Tetragonal Y2MnPt4As3 from first principles

This crystal was built from Y2MnNi4P3 (P-4m2) by replacing P by As, then replacing Ni by Pt.

PBEsol: plane-wave DFT (our DFT code), gave the structure
HSE06: hybrid DFT (our DFT code), at the PBEsol geometry
SevenNet-l3i5: machine-learned potential, relaxed for itself

Computing times, on virtual CPUs of a shared AMD EPYC server
Method | k-points | One run
PBEsol (our DFT code) | 8×8×3 | 96 s on 1 CPU
r2SCAN (VASP) | 8×8×3 | not given
mBEEF (VASP) | 8×8×3 | not given
HSE06 (our DFT code) | 8×8×3 | 1.9 min on 12 CPUs
SevenNet-l3i5 | n/a | under 1 s on 1 CPU
PBEsol+DMFT (w2dynamics) | 8×8×4 | not given
One run is the wall time to compute the 10-atom cell from scratch, at fixed geometry with those k-points, plus any analysis of its bands, orbitals and charges, which differs between methods. DMFT's k-points and times are for primitive cells, which can have fewer atoms, and one run covers its bands and all the iterations of its loop.

A machine-learned potential finds that this structure, once disturbed, distorts and gains at least 9 meV per atom. The formation energy's elemental references include antiferromagnetic fcc Mn. HSE06 tends to make a metal's bands too wide and its moments too large, so a GGA is often nearer to measurement. The density of states is a broadened average over interpolated bands, and can be 20% or more from the value at the Fermi level itself. Bulk Y2MnPt4As3 was computed with parallel spins. At its relaxed geometry under PBEsol, the lower of two antiparallel starts ends within 15 meV per magnetic atom, so the true order is left open.

The crystal is tetragonal (P-4m2). Its primitive cell in JSON:
{"lattice_angstrom": [[4.079, 0.0, 0.0], [0.0, 4.079, 0.0], [0.0, 0.0, 10.8603]], "species": ["As", "As", "As", "Mn", "Pt", "Pt", "Pt", "Pt", "Y", "Y"], "fractional": [[0.5, 0.5, 0.0], [0.0, 0.5, 0.6415], [0.5, 0.0, 0.3585], [0.0, 0.0, 0.0], [0.5, 0.5, 0.5], [0.0, 0.0, 0.5], [0.0, 0.5, 0.8607], [0.5, 0.0, 0.1393], [0.0, 0.5, 0.2687], [0.5, 0.0, 0.7313]]}

Property | PBEsol | HSE06 | SevenNet-l3i5
Formation energy (eV/atom) | −0.761 | n/a | −0.825
Spin moment per atom (μB) | 0.42 | 0.50 | n/a
Volume per atom (Å³) | 18.07 | n/a | 18.95
Density of states at E_F (states/eV per atom) | 0.61 | 0.30 | n/a

It has no band gap in PBEsol. It has none in HSE06 either. Dynamical mean-field theory (PBEsol+DMFT in w2dynamics; U = 6 eV and J = 0.76 eV on Mn d; a static U of 2 eV on As p) describes the paramagnet at 600 K. Such results depend on U and J, and some true Mott insulators stay metals. The paramagnet is a metal whose carriers scatter off the localised d electrons of Mn, so no mass enhancement is given. It has unscreened d moments of up to 3.8 μB.

At 0 K, SevenNet-l3i5 finds it unstable, with imaginary vibration at the zone centre (down to 48i cm⁻¹).